Co2Ni3 (Immm)

The starting structure is that of Ni (Fm-3m), with 2/5 of the Ni replaced by Co in one ordered arrangement.

Method
We optimised the atoms and lattice with plane-wave PBEsol in VASP, keeping the symmetry. For comparison we relaxed it with the machine-learned potential PET-OMat-S.

Computing times, on virtual CPUs of a shared AMD EPYC server
Method | k-points | One run
PBEsol (VASP) | 16×16×16 | 4.1 min on 12 CPUs
PET-OMat-S | n/a | under 1 s on 1 CPU
One run is the wall time to compute the 5-atom cell from scratch, at fixed geometry with those k-points, plus any analysis of its bands, orbitals and charges, which differs between methods.

The density of states is a broadened average over interpolated bands, and can be 20% or more from the value at the Fermi level itself. Bulk Co2Ni3 was computed with parallel spins. At its relaxed geometry under PBEsol, one antiparallel start ends about 100 meV per magnetic atom higher, and no other order was tried.

Structure
The crystal is orthorhombic (Immm). Its primitive cell in extended XYZ format, in Å:
5
Lattice="-2.4359 0 0 0 3.4735 0 1.2179 -1.7368 -6.1223" pbc="T T T"
Co 0 0 -3.659
Co -1.218 1.737 -2.463
Ni -1.218 1.737 -4.891
Ni 0 0 -1.232
Ni -1.218 1.737 0

Properties
Formation energy (eV/atom): PBEsol gives 0.001, PET-OMat-S gives 0.000
Spin moment per atom (μB): PBEsol gives 1.02
Volume per atom (Å³): PBEsol gives 10.36, PET-OMat-S gives 10.78
Bulk modulus (GPa): PET-OMat-S gives 186
Density of states at E_F (states/eV per atom): PBEsol gives 1.21

It has no band gap in PBEsol, and the states at the Fermi level are mainly Ni d and Co d.

Stability
At 0 K, PET-OMat-S finds no imaginary vibration in a supercell of 80 atoms.